Relaxed structures: HfTaAl4

One point defect at a time was put into HfTaAl4: Hf vacancy; Al-on-Hf antisite. The perfect cell has 48 atoms. Its lattice was held, and the atoms relaxed.

HfTaAl4 (F-43m), relaxed in optPBE-vdW (VASP):
{"group": "F-43m", "cell": {"a": 7.36}, "sites": [["Al", "16e", 0.1252, 0.1252, 0.3748], ["Hf", "4a", 0, 0, 0], ["Ta", "4d", 0.25, 0.25, 0.75]]}

A neutral Hf vacancy in HfTaAl4 (F-43m), 48-atom cell, relaxed in r2SCAN (VASP):
{"group": "F-43m", "cell": {"a": 14.611}, "sites": [["Al", "16e", 0.1874, 0.1874, 0.8126], ["Al", "16e", 0.1877, 0.1877, 0.3123], ["Al", "48h", 0.0622, 0.0622, 0.8132], ["Al", "48h", 0.0626, 0.0626, 0.3122], ["Hf", "4b", 0, 0, 0.5], ["Hf", "24g", 0.0003, 0.25, 0.25], ["Ta", "16e", 0.1256, 0.1256, 0.6256], ["Ta", "16e", 0.1285, 0.1285, 0.1285]]}

A neutral Hf vacancy in HfTaAl4 (F-43m), 48-atom cell, relaxed in PBEsol (VASP):
{"group": "F-43m", "cell": {"a": 14.584}, "sites": [["Al", "16e", 0.1874, 0.1874, 0.8126], ["Al", "16e", 0.1877, 0.1877, 0.3123], ["Al", "48h", 0.0621, 0.0621, 0.8132], ["Al", "48h", 0.0626, 0.0626, 0.3122], ["Hf", "4b", 0, 0, 0.5], ["Hf", "24g", 0.0002, 0.25, 0.25], ["Ta", "16e", 0.1256, 0.1256, 0.6256], ["Ta", "16e", 0.1285, 0.1285, 0.1285]]}

A neutral Hf vacancy in HfTaAl4 (F-43m), 48-atom cell, relaxed in optPBE-vdW (VASP):
{"group": "F-43m", "cell": {"a": 14.721}, "sites": [["Al", "16e", 0.1873, 0.1873, 0.8127], ["Al", "16e", 0.1876, 0.1876, 0.3124], ["Al", "48h", 0.062, 0.062, 0.8136], ["Al", "48h", 0.0626, 0.0626, 0.3123], ["Hf", "4b", 0, 0, 0.5], ["Hf", "24g", 0.0002, 0.25, 0.25], ["Ta", "16e", 0.1257, 0.1257, 0.6257], ["Ta", "16e", 0.1287, 0.1287, 0.1287]]}

A neutral Al-on-Hf antisite in HfTaAl4 (F-43m), 48-atom cell, relaxed in r2SCAN (VASP):
{"group": "F-43m", "cell": {"a": 14.611}, "sites": [["Al", "4a", 0, 0, 0], ["Al", "16e", 0.1874, 0.1874, 0.3126], ["Al", "16e", 0.1877, 0.1877, 0.8123], ["Al", "48h", 0.0626, 0.0626, 0.3124], ["Al", "48h", 0.063, 0.063, 0.8119], ["Hf", "4b", 0, 0, 0.5], ["Hf", "24g", 0, 0.25, 0.25], ["Ta", "16e", 0.1249, 0.1249, 0.1249], ["Ta", "16e", 0.1254, 0.1254, 0.6254]]}

A neutral Al-on-Hf antisite in HfTaAl4 (F-43m), 48-atom cell, relaxed in PBEsol (VASP):
{"group": "F-43m", "cell": {"a": 14.584}, "sites": [["Al", "4a", 0, 0, 0], ["Al", "16e", 0.1875, 0.1875, 0.3125], ["Al", "16e", 0.1877, 0.1877, 0.8123], ["Al", "48h", 0.0626, 0.0626, 0.3124], ["Al", "48h", 0.0631, 0.0631, 0.8116], ["Hf", "4b", 0, 0, 0.5], ["Hf", "24g", 0, 0.25, 0.25], ["Ta", "16e", 0.1251, 0.1251, 0.1251], ["Ta", "16e", 0.1254, 0.1254, 0.6254]]}

A neutral Al-on-Hf antisite in HfTaAl4 (F-43m), 48-atom cell, relaxed in optPBE-vdW (VASP):
{"group": "F-43m", "cell": {"a": 14.721}, "sites": [["Al", "4a", 0, 0, 0], ["Al", "16e", 0.1875, 0.1875, 0.3125], ["Al", "16e", 0.1877, 0.1877, 0.8123], ["Al", "48h", 0.0626, 0.0626, 0.3123], ["Al", "48h", 0.0631, 0.0631, 0.8117], ["Hf", "4b", 0, 0, 0.5], ["Hf", "24g", 0.0001, 0.25, 0.25], ["Ta", "16e", 0.1252, 0.1252, 0.1252], ["Ta", "16e", 0.1254, 0.1254, 0.6254]]}
